Relaxed structures: Hf2SSe2Te

The S and Se atoms of Hf2SSe2Te were arranged in different patterns on the sites that they share. All patterns used one cell of 12 atoms with 6 of these sites, and the atoms and the lattice relaxed.

Hf2SSe2Te (P3m1), P3m1 order with 20% unlike pairs, relaxed in PBE+D3(BJ) (VASP):
{"group": "P3m1", "cell": {"a": 3.706, "c": 12.372}, "sites": [["Hf", "1c", "2/3", "1/3", 0.0029], ["Hf", "1c", "2/3", "1/3", 0.5133], ["S", "1a", 0, 0, 0.115], ["Se", "1a", 0, 0, 0.6381], ["Se", "1b", "1/3", "2/3", 0.8727], ["Te", "1b", "1/3", "2/3", 0.3579]]}

Hf2SSe2Te (P3m1), P3m1 order with 40% unlike pairs, relaxed in PBE+D3(BJ) (VASP):
{"group": "P3m1", "cell": {"a": 3.709, "c": 12.361}, "sites": [["Hf", "1b", "1/3", "2/3", 0.517], ["Hf", "1b", "1/3", "2/3", 0.9868], ["S", "1a", 0, 0, 0.8753], ["Se", "1c", "2/3", "1/3", 0.1174], ["Se", "1c", "2/3", "1/3", 0.6418], ["Te", "1a", 0, 0, 0.3618]]}

Hf2SSe2Te (P3m1), P3m1 order with 30% unlike pairs, relaxed in PBE+D3(BJ) (VASP):
{"group": "P3m1", "cell": {"a": 3.718, "c": 24.668}, "sites": [["Hf", "1b", "1/3", "2/3", 0.0055], ["Hf", "1b", "1/3", "2/3", 0.2407], ["Hf", "1b", "1/3", "2/3", 0.5044], ["Hf", "1b", "1/3", "2/3", 0.7395], ["S", "1a", 0, 0, 0.0612], ["S", "1c", "2/3", "1/3", 0.6859], ["Se", "1a", 0, 0, 0.5686], ["Se", "1c", "2/3", "1/3", 0.1783], ["Se", "1c", "2/3", "1/3", 0.44], ["Se", "1c", "2/3", "1/3", 0.9402], ["Te", "1a", 0, 0, 0.3182], ["Te", "1a", 0, 0, 0.8174]]}

Hf2SSe2Te (P3m1), P3m1 order with 10% unlike pairs, relaxed in PBE+D3(BJ) (VASP):
{"group": "P3m1", "cell": {"a": 3.718, "c": 24.656}, "sites": [["Hf", "1b", "1/3", "2/3", 0.0099], ["Hf", "1b", "1/3", "2/3", 0.2355], ["Hf", "1b", "1/3", "2/3", 0.5002], ["Hf", "1b", "1/3", "2/3", 0.7445], ["S", "1a", 0, 0, 0.0655], ["S", "1c", "2/3", "1/3", 0.182], ["Se", "1a", 0, 0, 0.5644], ["Se", "1c", "2/3", "1/3", 0.4358], ["Se", "1c", "2/3", "1/3", 0.6821], ["Se", "1c", "2/3", "1/3", 0.9445], ["Te", "1a", 0, 0, 0.3135], ["Te", "1a", 0, 0, 0.8221]]}
